Relaxed structures: WGeSi

In WGeSi, one Si atom in 12 (next to 5 Ge and 5 W) was replaced by Ga, As or Bi. All runs used one cell of 36 atoms, in which the atoms and the lattice relaxed.

Ga substituting for Si (next to 5 Ge and 5 W) in WGeSi (Cm), 1 in 12, relaxed in r2SCAN:
36
Lattice="4.3282 -4.9001 -0.013 4.3282 4.9001 -0.013 -3.6677 0 12.138" pbc="T T T"
Ge 1.83 -1.632 0.974
Ge 6.159 0 0.957
Ge 1.83 1.632 0.974
Ge 3.739 -3.267 2.016
Ge 3.741 0 1.999
Ge 3.739 3.267 2.016
W 5.567 -1.633 3.079
W 1.239 0 3.092
W 5.567 1.633 3.079
Ge 3.098 -1.632 4.096
Ge -1.23 0 4.11
Ge 3.098 1.632 4.096
Si 0.671 -1.635 5.1
Si 4.998 0 5.086
Si 0.671 1.635 5.1
W 2.48 -3.27 6.099
W 2.484 0 6.1
W 2.48 3.27 6.099
Si 4.336 -1.631 7.085
Si 0.007 0 7.094
Si 4.336 1.631 7.085
Si 1.892 -1.631 8.03
Si 1.892 1.631 8.03
Si -2.423 0 8.054
W -0.586 -1.66 9.016
W 3.72 0 9.043
W -0.586 1.66 9.016
Ge 1.266 -3.267 10.071
Ge 1.244 0 10.086
Ge 1.266 3.267 10.071
Si 3.172 -1.648 11.055
Ga -1.192 0 11.084
Si 3.172 1.648 11.055
W 0.679 -1.659 12.105
W 4.934 0 12.082
W 0.679 1.659 12.105

Ga substituting for Si (next to 5 Ge and 5 W) in WGeSi (Cm), 1 in 12, relaxed in PBEsol:
36
Lattice="4.3283 -4.8805 -0.0199 4.3283 4.8805 -0.0199 -3.6874 0 12.1032" pbc="T T T"
Ge 6.159 0 0.946
Ge 1.832 -1.625 0.97
Ge 1.832 1.625 0.97
Ge 3.733 -3.254 2.003
Ge 3.736 0 1.988
Ge 3.733 3.254 2.003
W 5.563 -1.626 3.058
W 1.235 0 3.077
W 5.563 1.626 3.058
Ge 3.094 -1.626 4.073
Ge -1.233 0 4.094
Ge 3.094 1.626 4.073
Si 0.66 -1.629 5.081
Si 4.988 0 5.059
Si 0.66 1.629 5.081
W 2.471 -3.257 6.074
W 2.474 0 6.075
W 2.471 3.257 6.074
Si 4.327 -1.623 7.052
Si -0.001 0 7.068
Si 4.327 1.623 7.052
Si 1.876 -1.624 8.004
Si -2.439 0 8.034
Si 1.876 1.624 8.004
W -0.601 -1.653 8.988
W 3.706 0 9.008
W -0.601 1.653 8.988
Ge 1.252 -3.254 10.035
Ge 1.252 3.254 10.035
Ge 1.229 0 10.051
Si 3.149 -1.64 11.015
Ga -1.211 0 11.05
Si 3.149 1.64 11.015
W 4.915 0 12.034
W 0.658 -1.651 12.063
W 0.658 1.651 12.063

As substituting for Si (next to 5 Ge and 5 W) in WGeSi (Cm), 1 in 12, relaxed in r2SCAN:
36
Lattice="4.3244 -4.9116 -0.0117 4.3244 4.9116 -0.0117 -3.6608 0 12.1473" pbc="T T T"
Ge 1.826 -1.67 1.027
Ge 6.159 0 0.972
Ge 1.826 1.67 1.027
Ge 3.739 -3.281 2.023
Ge 3.744 0 2.025
Ge 3.739 3.281 2.023
W 5.562 -1.636 3.083
W 1.24 0 3.085
W 5.562 1.636 3.083
Ge 3.092 -1.636 4.103
Ge -1.232 0 4.114
Ge 3.092 1.636 4.103
Si 0.669 -1.639 5.102
Si 4.995 0 5.094
Si 0.669 1.639 5.102
W 2.48 -3.275 6.11
W 2.479 0 6.111
W 2.48 3.275 6.11
Si 4.33 -1.636 7.08
Si 0.004 0 7.097
Si 4.33 1.636 7.08
Si 1.902 -1.639 8.026
Si 6.217 0 8.01
Si 1.902 1.639 8.026
W 3.741 0 9.046
W -0.6 -1.633 9.057
W -0.6 1.633 9.057
Ge 1.239 -3.243 10.054
Ge 1.316 0 10.059
Ge 1.239 3.243 10.054
Si 3.177 -1.629 11.076
As -1.156 0 11.084
Si 3.177 1.629 11.076
W 0.655 -1.641 12.089
W 4.965 0 12.084
W 0.655 1.641 12.089

As substituting for Si (next to 5 Ge and 5 W) in WGeSi (Cm), 1 in 12, relaxed in PBEsol:
36
Lattice="4.3283 -4.8887 -0.0228 4.3283 4.8887 -0.0228 -3.6954 0 12.1116" pbc="T T T"
Ge 1.829 -1.66 1.016
Ge 6.166 0 0.952
Ge 1.829 1.66 1.016
Ge 3.733 -3.265 2.006
Ge 3.737 0 2.007
Ge 3.733 3.265 2.006
W 5.559 -1.627 3.056
W 1.233 0 3.069
W 5.559 1.627 3.056
Ge 3.089 -1.629 4.075
Ge -1.239 0 4.098
Ge 3.089 1.629 4.075
Si 0.653 -1.631 5.08
Si 4.981 0 5.061
Si 0.653 1.631 5.08
W 2.467 -3.26 6.081
W 2.466 0 6.081
W 2.467 3.26 6.081
Si 4.32 -1.629 7.041
Si 4.32 1.629 7.041
Si -0.009 0 7.067
Si 1.878 -1.63 7.995
Si 6.198 0 7.971
Si 1.878 1.63 7.995
W -0.622 -1.626 9.025
W 3.72 0 9.005
W -0.622 1.626 9.025
Ge 1.221 -3.23 10.015
Ge 1.29 0 10.02
Ge 1.221 3.23 10.015
Si 3.145 -1.623 11.029
As -1.19 0 11.049
Si 3.145 1.623 11.029
W 0.625 -1.634 12.044
W 4.94 0 12.027
W 0.625 1.634 12.044

Bi substituting for Si (next to 5 Ge and 5 W) in WGeSi (Cm), 1 in 12, relaxed in r2SCAN:
36
Lattice="4.3581 -4.9412 -0.012 4.3581 4.9412 -0.012 -3.6899 0 12.2336" pbc="T T T"
W 8.609 0 -0.025
Ge 6.198 0 0.994
Ge 1.85 -1.717 1.118
Ge 1.85 1.717 1.118
Ge 3.77 -3.312 2.056
Ge 3.792 0 2.057
Ge 3.77 3.312 2.056
W 5.602 -1.644 3.126
W 1.256 0 3.121
W 5.602 1.644 3.126
Ge 3.119 -1.645 4.141
Ge -1.243 0 4.149
Ge 3.119 1.645 4.141
Si 0.678 -1.651 5.136
Si 5.038 0 5.131
Si 0.678 1.651 5.136
W 2.495 -3.298 6.137
W 2.499 0 6.142
W 2.495 3.298 6.137
Si 4.361 -1.638 7.108
Si 0.003 0 7.126
Si 4.361 1.638 7.108
Si 6.266 0 8.041
Si 1.916 -1.645 8.051
Si 1.916 1.645 8.051
W -0.595 -1.68 9.038
W -0.595 1.68 9.038
W 3.764 0 9.101
Ge 1.204 -3.219 10.081
Ge 1.353 0 10.118
Ge 1.204 3.219 10.081
Si 3.206 -1.634 11.162
Bi -1.222 0 11.191
Si 3.206 1.634 11.162
W 0.732 -1.702 12.211
W 0.732 1.702 12.211

Bi substituting for Si (next to 5 Ge and 5 W) in WGeSi (Cm), 1 in 12, relaxed in PBEsol:
36
Lattice="4.3616 -4.9179 -0.0227 4.3616 4.9179 -0.0227 -3.7232 0 12.1949" pbc="T T T"
Ge 6.207 0 0.974
Ge 1.852 -1.705 1.108
Ge 1.852 1.705 1.108
Ge 3.765 -3.296 2.04
Ge 3.785 0 2.037
Ge 3.765 3.296 2.04
W 5.598 -1.635 3.099
W 1.249 0 3.105
W 5.598 1.635 3.099
Ge 3.116 -1.638 4.113
Ge -1.249 0 4.132
Ge 3.116 1.638 4.113
Si 0.661 -1.643 5.114
Si 5.025 0 5.096
Si 0.661 1.643 5.114
W 2.482 -3.283 6.107
W 2.486 0 6.11
W 2.482 3.283 6.107
Si 4.352 -1.629 7.066
Si -0.009 0 7.095
Si 4.352 1.629 7.066
Si 1.891 -1.636 8.019
Si 6.245 0 8.002
Si 1.891 1.636 8.019
W -0.617 -1.672 9.003
W -0.617 1.672 9.003
W 3.743 0 9.058
Ge 1.185 -3.205 10.04
Ge 1.185 3.205 10.04
Ge 1.328 0 10.076
Si 3.174 -1.63 11.114
Si 3.174 1.63 11.114
Bi -1.251 0 11.151
W 4.898 0 12.148
W 0.702 -1.695 12.164
W 0.702 1.695 12.164
